Relaxed structures: Li2AuGe

In Li2AuGe, one Au atom in 8 was replaced by Ga, Pd or Ag. All runs used one cell of 32 atoms, in which the atoms and the lattice relaxed.

Ga substituting for Au in Li2AuGe (F-43m), 1 in 8, relaxed in r2SCAN (VASP):
{"group": "F-43m", "cell": {"a": 12.338}, "sites": [["Au", "4c", 0.25, 0.25, 0.25], ["Au", "24f", 0, 0, 0.2495], ["Ga", "4d", 0.25, 0.25, 0.75], ["Ge", "16e", 0.1248, 0.1248, 0.1248], ["Ge", "16e", 0.1258, 0.1258, 0.6258], ["Li", "4a", 0, 0, 0], ["Li", "4b", 0, 0, 0.5], ["Li", "16e", 0.1221, 0.1221, 0.8779], ["Li", "16e", 0.1252, 0.1252, 0.3748], ["Li", "24g", 0.0039, 0.25, 0.25]]}

Ga substituting for Au in Li2AuGe (F-43m), 1 in 8, relaxed in PBE (Quantum ESPRESSO):
{"group": "F-43m", "cell": {"a": 12.471}, "sites": [["Au", "4c", 0.25, 0.25, 0.25], ["Au", "24f", 0, 0, 0.2494], ["Ga", "4d", 0.25, 0.25, 0.75], ["Ge", "16e", 0.1247, 0.1247, 0.1247], ["Ge", "16e", 0.1255, 0.1255, 0.6255], ["Li", "4a", 0, 0, 0], ["Li", "4b", 0, 0, 0.5], ["Li", "16e", 0.1224, 0.1224, 0.8776], ["Li", "16e", 0.1252, 0.1252, 0.3748], ["Li", "24g", 0.0036, 0.25, 0.25]]}

Pd substituting for Au in Li2AuGe (F-43m), 1 in 8, relaxed in r2SCAN (VASP):
{"group": "F-43m", "cell": {"a": 12.302}, "sites": [["Au", "4c", 0.25, 0.25, 0.25], ["Au", "24f", 0, 0, 0.2507], ["Ge", "16e", 0.1251, 0.1251, 0.1251], ["Ge", "16e", 0.1287, 0.1287, 0.6287], ["Li", "4a", 0, 0, 0], ["Li", "4b", 0, 0, 0.5], ["Li", "16e", 0.1248, 0.1248, 0.3752], ["Li", "16e", 0.1254, 0.1254, 0.8746], ["Li", "24g", 0.0007, 0.25, 0.25], ["Pd", "4d", 0.25, 0.25, 0.75]]}

Pd substituting for Au in Li2AuGe (F-43m), 1 in 8, relaxed in PBE (Quantum ESPRESSO):
{"group": "F-43m", "cell": {"a": 12.436}, "sites": [["Au", "4c", 0.25, 0.25, 0.25], ["Au", "24f", 0, 0, 0.251], ["Ge", "16e", 0.1251, 0.1251, 0.1251], ["Ge", "16e", 0.1288, 0.1288, 0.6288], ["Li", "4a", 0, 0, 0], ["Li", "4b", 0, 0, 0.5], ["Li", "16e", 0.125, 0.125, 0.375], ["Li", "16e", 0.1257, 0.1257, 0.8743], ["Li", "24g", 0.0004, 0.25, 0.25], ["Pd", "4d", 0.25, 0.25, 0.75]]}

Ag substituting for Au in Li2AuGe (F-43m), 1 in 8, relaxed in r2SCAN (VASP):
{"group": "F-43m", "cell": {"a": 12.356}, "sites": [["Ag", "4d", 0.25, 0.25, 0.75], ["Au", "4c", 0.25, 0.25, 0.25], ["Au", "24f", 0, 0, 0.2499], ["Ge", "16e", 0.1245, 0.1245, 0.6245], ["Ge", "16e", 0.1247, 0.1247, 0.1247], ["Li", "4a", 0, 0, 0], ["Li", "4b", 0, 0, 0.5], ["Li", "16e", 0.1243, 0.1243, 0.3757], ["Li", "16e", 0.1247, 0.1247, 0.8753], ["Li", "24g", 0.0017, 0.25, 0.25]]}

Ag substituting for Au in Li2AuGe (F-43m), 1 in 8, relaxed in PBE (Quantum ESPRESSO):
{"group": "F-43m", "cell": {"a": 12.486}, "sites": [["Ag", "4d", 0.25, 0.25, 0.75], ["Au", "4c", 0.25, 0.25, 0.25], ["Au", "24f", 0, 0, 0.2501], ["Ge", "16e", 0.1245, 0.1245, 0.6245], ["Ge", "16e", 0.1248, 0.1248, 0.1248], ["Li", "4a", 0, 0, 0], ["Li", "4b", 0, 0, 0.5], ["Li", "16e", 0.1241, 0.1241, 0.8759], ["Li", "16e", 0.1245, 0.1245, 0.3755], ["Li", "24g", 0.0009, 0.25, 0.25]]}
